Relaxed structures: KCuC2

Superlattices of KCuC2 and RbCuC2 were built with (001) interfaces. Each has n planes of K and then n of Rb, and n was varied. Each stands free: its atoms and lattice relaxed, so the two kinds of layer share one in-plane lattice. The two pure crystals are given unstrained, in the same structure.

KCuC2 (P42/mmc), relaxed in HSE06 (VASP):
{"group": "P4_2/mmc", "cell": {"a": 4.924, "c": 7.798}, "sites": [["C", "4k", 0.126, 0.5, 0.5], ["Cu", "2b", 0.5, 0.5, 0], ["K", "2e", 0, 0, 0.25]]}

KCuC2 (P42/mmc), relaxed in PBEsol (GPAW):
{"group": "P4_2/mmc", "cell": {"a": 4.889, "c": 7.439}, "sites": [["C", "4k", 0.1281, 0.5, 0.5], ["Cu", "2b", 0.5, 0.5, 0], ["K", "2e", 0, 0, 0.25]]}

KCuC2 (P42/mmc), relaxed in LDA (VASP) (doubtful: it relaxed to a cell whose proportions differ from the given one's by over 8%):
{"group": "P4_2/mmc", "cell": {"a": 4.838, "c": 7.012}, "sites": [["C", "4k", 0.1288, 0.5, 0.5], ["Cu", "2b", 0.5, 0.5, 0], ["K", "2e", 0, 0, 0.25]]}

KCuC2 (P42/mmc), relaxed in MS-PBEl (VASP):
{"group": "P4_2/mmc", "cell": {"a": 4.93, "c": 8.067}, "sites": [["C", "4k", 0.127, 0.5, 0.5], ["Cu", "2b", 0.5, 0.5, 0], ["K", "2e", 0, 0, 0.25]]}

RbKCu2C4 (P-4m2), 1 + 1 superlattice, relaxed in PBEsol (GPAW):
{"group": "P-4m2", "cell": {"a": 4.899, "c": 7.713}, "sites": [["C", "4k", 0.1279, 0.5, 0.2727], ["Cu", "2f", 0.5, 0.5, 0.279], ["K", "1d", 0, 0, 0.5], ["Rb", "1a", 0, 0, 0]]}

RbKCu2C4 (P-4m2), 1 + 1 superlattice, relaxed in r2SCAN (VASP):
{"group": "P-4m2", "cell": {"a": 4.896, "c": 7.88}, "sites": [["C", "4k", 0.1274, 0.5, 0.2698], ["Cu", "2f", 0.5, 0.5, 0.2739], ["K", "1d", 0, 0, 0.5], ["Rb", "1a", 0, 0, 0]]}

RbKCu2C4 (P-4m2), 1 + 1 superlattice, relaxed in LDA (VASP) (doubtful: it relaxed to a cell whose proportions differ from the given one's by over 8%):
{"group": "P-4m2", "cell": {"a": 4.853, "c": 7.187}, "sites": [["C", "4k", 0.1285, 0.5, 0.2867], ["Cu", "2f", 0.5, 0.5, 0.3031], ["K", "1d", 0, 0, 0.5], ["Rb", "1a", 0, 0, 0]]}

RbKCu2C4 (P-4m2), 1 + 1 superlattice, relaxed in MS-PBEl (VASP):
{"group": "P-4m2", "cell": {"a": 4.937, "c": 8.473}, "sites": [["C", "4k", 0.1268, 0.5, 0.2642], ["Cu", "2f", 0.5, 0.5, 0.2657], ["K", "1d", 0, 0, 0.5], ["Rb", "1a", 0, 0, 0]]}

RbKCu2C4 (Pmmm), 2 + 2 superlattice, relaxed in PBEsol (GPAW):
{"group": "Pmmm", "cell": {"a": 4.897, "b": 4.897, "c": 15.561}, "sites": [["C", "2o", 0.5, 0.1279, 0], ["C", "2p", 0.5, 0.1279, 0.5], ["C", "4x", 0.1279, 0.5, 0.2333], ["Cu", "1f", 0.5, 0.5, 0], ["Cu", "1h", 0.5, 0.5, 0.5], ["Cu", "2t", 0.5, 0.5, 0.2312], ["K", "2q", 0, 0, 0.1183], ["Rb", "2q", 0, 0, 0.3679]]}

RbKCu2C4 (Pmmm), 2 + 2 superlattice, relaxed in r2SCAN (VASP):
{"group": "Pmmm", "cell": {"a": 4.895, "b": 4.895, "c": 15.833}, "sites": [["C", "2k", 0.1274, 0.5, 0], ["C", "2l", 0.1274, 0.5, 0.5], ["C", "4v", 0.5, 0.1274, 0.2654], ["Cu", "1f", 0.5, 0.5, 0], ["Cu", "1h", 0.5, 0.5, 0.5], ["Cu", "2t", 0.5, 0.5, 0.2668], ["K", "2q", 0, 0, 0.3813], ["Rb", "2q", 0, 0, 0.1317]]}

RbCuC2 (P42/mmc), relaxed in MS-PBEl (VASP):
{"group": "P4_2/mmc", "cell": {"a": 4.945, "c": 8.77}, "sites": [["C", "4k", 0.1267, 0.5, 0.5], ["Cu", "2b", 0.5, 0.5, 0], ["Rb", "2e", 0, 0, 0.25]]}
